Relaxed structures: FeOBr

One point defect at a time was put into FeOBr: O interstitial; Br interstitial. The perfect cell has 24 atoms. Its lattice was held, and the atoms relaxed.

A neutral O interstitial in FeOBr (P2/c), 24-atom cell, spin-polarized, relaxed in rVV10:
25
Lattice="7.0367 -0.0595 0 -0.0677 7.3713 0 0 0 8.3035" pbc="T T T"
O 0.058 2.003 0.391
O 3.567 5.659 0.493
O 3.282 1.75 0.588
O 6.819 5.422 0.553
Fe 6.99 0.043 0.894
Fe 3.554 3.669 0.903
Fe 0.063 3.73 1.18
Fe 3.598 0.046 1.251
O 5.412 0.247 1.981
Br 1.579 0.038 2.817
Br 5.262 3.394 2.815
Br 1.831 3.808 2.882
Br 4.84 6.812 3.679
Br 0.085 1.922 5.52
Br 3.452 1.822 5.678
Br 0.042 5.429 5.696
Br 3.538 5.418 5.651
Fe 5.394 1.87 7.226
Fe 1.747 5.582 7.471
Fe 1.782 1.862 7.563
Fe 5.286 5.543 7.583
O 5.429 0.07 7.747
O 5.045 3.59 7.921
O 1.472 7.345 7.942
O 1.847 3.781 8.044

A neutral O interstitial in FeOBr (P2/c), 24-atom cell, spin-polarized, relaxed in r2SCAN+rVV10:
25
Lattice="6.8551 -0.0416 0 -0.0465 7.4626 0 0 0 8.3364" pbc="T T T"
O 0 1.918 0.377
O 3.417 1.892 0.393
O 3.434 5.631 0.471
O 6.807 5.603 0.48
Fe 3.483 0.048 0.934
Fe 6.826 0.034 0.95
Fe 3.428 3.743 0.972
Fe -0.016 3.756 0.984
O 5.158 0.145 1.987
Br 1.644 0.11 2.782
Br 5.139 3.479 2.817
Br 1.714 3.832 2.826
Br 4.833 6.954 3.68
Br 0.009 1.913 5.664
Br 3.385 1.929 5.68
Br 0.053 5.533 5.755
Br 3.416 5.49 5.752
Fe 1.709 1.899 7.54
Fe 5.141 1.896 7.471
Fe 1.684 5.634 7.626
Fe 5.146 5.608 7.565
O 5.146 0.025 7.895
O 1.726 0.031 8.061
O 5.129 3.74 8.096
O 1.709 3.768 8.126

A neutral Br interstitial in FeOBr (P2/c), 24-atom cell, spin-polarized, relaxed in rVV10 (doubtful: the cell, or its vacuum, may be too small for this result):
25
Lattice="7.0367 -0.0595 0 -0.0677 7.3713 0 0 0 8.3035" pbc="T T T"
O 3.537 5.571 0.225
O 3.576 1.89 0.311
O 0.051 1.915 0.45
O 0.022 5.606 0.412
Fe 3.576 0.041 0.878
Fe 3.565 3.733 0.886
Fe 0.05 0.053 0.974
Fe 0.053 3.781 0.967
Br 5.337 0.03 2.723
Br 1.816 0.062 2.715
Br 1.801 3.742 2.722
Br 5.327 3.712 2.715
Br 3.578 4.355 5.422
Br 3.496 6.776 5.423
Br 3.57 1.88 5.489
Br 0.02 5.603 5.544
Br 0.05 1.914 5.56
Fe 1.72 5.594 7.41
Fe 5.354 5.552 7.406
Fe 1.699 1.902 7.486
Fe 5.438 1.871 7.491
O 5.399 0.029 7.943
O 1.783 0.069 7.948
O 1.738 3.743 7.942
O 5.372 3.709 7.947
